Crystal record: Y2ScGaN4 (I4/mmm)

Y2ScGaN4 was modelled from Y2ScAlN4 (I4/mmm; itself made from ScN by substitution) by replacing Al by Ga.

How was it computed?
We optimised the atoms and lattice with plane-wave PBE, keeping the symmetry. For comparison we relaxed it with the machine-learned potential SevenNet-l3i5.

Computing times, on virtual CPUs of a shared Intel Xeon (Granite Rapids) server
Method | k-points | One run
PBE | 10×10×10 | 69 s on 1 CPU
SevenNet-l3i5 | n/a | under 1 s on 1 CPU
One run is the wall time to compute the 8-atom cell from scratch, at fixed geometry with those k-points, plus any analysis of its bands, orbitals and charges, which differs between methods.

A machine-learned potential finds that this structure, once disturbed, distorts and gains at least 62 meV per atom.

Where are the atoms?
The crystal is tetragonal (I4/mmm). Its primitive cell in extended XYZ format, in Å:
8
Lattice="-2.3541 2.3541 4.7207 2.3541 -2.3541 4.7207 2.3541 2.3541 -4.7207" pbc="T T T"
N 0 2.354 0
N 2.354 0 0
N 0 0 6.983
N 0 0 2.458
Ga 0 0 0
Sc 0 0 4.721
Y 0 2.354 2.36
Y 2.354 0 2.36

Y has 6 N at 2.36 Å; Sc has 6 N at 2.26 to 2.35 Å; Ga has 6 N at 2.35 to 2.46 Å.

What does the calculation predict?
Formation energy (eV/atom): PBE gives −1.153, SevenNet-l3i5 gives −1.212
Volume per atom (Å³): PBE gives 13.08, SevenNet-l3i5 gives 13.05
Bulk modulus (GPa): PBE gives 159, SevenNet-l3i5 gives 171
Shear modulus (GPa): PBE gives 107, SevenNet-l3i5 gives 96
Highest TO phonon at Γ (cm⁻¹): PBE gives 545, SevenNet-l3i5 gives 555

It has no band gap in PBE.

What is known of its stability?
At 0 K, PBE finds it unstable, with imaginary vibration at the zone centre (down to 217i cm⁻¹).